Crystal record: Zr2TaRu3Si3 (Amm2)

This crystal was derived from Zr2VRu3Si3 (Amm2; itself made from ZrRuSi by substitution) by replacing V by Nb, then replacing Nb by Ta.

Quantum ESPRESSO relaxed the cell in PBEsol, with GBRV 1.5 ultrasoft PBEsol pseudopotentials, cutoffs of 50 Ry for the orbitals and 400 Ry for the density, and Gaussian smearing of 0.1 eV. A copy was also relaxed with the machine-learned potential SevenNet-l3i5.

Computing times, on virtual CPUs of a shared server
Method | k-points | One run
PBEsol (Quantum ESPRESSO) | 8×5×5 | 1.8 min on 8 CPUs
rSCAN (VASP) | 8×5×5 | not given
SevenNet-l3i5 | n/a | under 1 s on 1 CPU
One run is the wall time to compute the 9-atom cell from scratch, at fixed geometry with those k-points, plus any analysis of its bands, orbitals and charges, which differs between methods.

A machine-learned potential finds that this structure, once disturbed, distorts and gains at least 10 meV per atom. The density of states is a broadened average over interpolated bands, and can be 20% or more from the value at the Fermi level itself.

The crystal is orthorhombic (Amm2). Its primitive cell in extended XYZ format, in Å:
9
Lattice="0 -3.7126 0 -5.6002 0 -3.2823 5.6002 0 -3.2823" pbc="T T T"
Si 0 -1.856 -6.481
Si -1.833 0 -3.313
Si 1.833 0 -3.313
Ta 0 -1.856 -3.8
Zr -2.322 -1.856 -1.394
Zr 2.322 -1.856 -1.394
Ru -1.371 0 -5.757
Ru 0 0 -1.613
Ru 1.371 0 -5.757

Formation energy (eV/atom): PBEsol gives −0.872, SevenNet-l3i5 gives −0.842
Volume per atom (Å³): PBEsol gives 15.17, SevenNet-l3i5 gives 15.71
Bulk modulus (GPa): SevenNet-l3i5 gives 199
Density of states at E_F (states/eV per atom): PBEsol gives 0.56

It has no band gap in PBEsol.

At 0 K, SevenNet-l3i5 finds it unstable, with imaginary vibration in a supercell of 72 atoms (down to 43i cm⁻¹).